Relaxed structures: Mn6RuPdN2

Biaxial strain was applied to Mn6RuPdN2 in the (001) plane. Positive strain is tensile. The atoms and the rest of the lattice relaxed, so that the only stress is the imposed one.

Mn6RuPdN2 (P4/mmm), -0.75% biaxial strain in the (001) plane, spin-polarized, relaxed in PBE (Quantum ESPRESSO) (doubtful):
{"group": "P4/mmm", "cell": {"a": 3.849, "c": 7.807}, "sites": [["Mn", "1c", 0.5, 0.5, 0], ["Mn", "1d", 0.5, 0.5, 0.5], ["Mn", "4i", 0, 0.5, 0.272], ["N", "2h", 0.5, 0.5, 0.2501], ["Pd", "1a", 0, 0, 0], ["Ru", "1b", 0, 0, 0.5]]}

Mn6RuPdN2 (P4/mmm), +0.75% biaxial strain in the (001) plane, spin-polarized, relaxed in PBE (Quantum ESPRESSO) (doubtful):
{"group": "P4/mmm", "cell": {"a": 3.907, "c": 7.743}, "sites": [["Mn", "1c", 0.5, 0.5, 0], ["Mn", "1d", 0.5, 0.5, 0.5], ["Mn", "4i", 0, 0.5, 0.271], ["N", "2h", 0.5, 0.5, 0.2504], ["Pd", "1a", 0, 0, 0], ["Ru", "1b", 0, 0, 0.5]]}

Mn6RuPdN2 (P4/mmm), +1.5% biaxial strain in the (001) plane, spin-polarized, relaxed in PBE (Quantum ESPRESSO) (doubtful):
{"group": "P4/mmm", "cell": {"a": 3.937, "c": 7.711}, "sites": [["Mn", "1c", 0.5, 0.5, 0], ["Mn", "1d", 0.5, 0.5, 0.5], ["Mn", "4i", 0, 0.5, 0.2707], ["N", "2h", 0.5, 0.5, 0.2505], ["Pd", "1a", 0, 0, 0], ["Ru", "1b", 0, 0, 0.5]]}

Mn6RuPdN2 (P4/mmm), +1.5% biaxial strain in the (001) plane, other dimensions held, spin-polarized, relaxed in PBE (Quantum ESPRESSO) (doubtful):
{"group": "P4/mmm", "cell": {"a": 3.937, "c": 7.775}, "sites": [["Mn", "1c", 0.5, 0.5, 0], ["Mn", "1d", 0.5, 0.5, 0.5], ["Mn", "4i", 0, 0.5, 0.271], ["N", "2h", 0.5, 0.5, 0.2507], ["Pd", "1a", 0, 0, 0], ["Ru", "1b", 0, 0, 0.5]]}
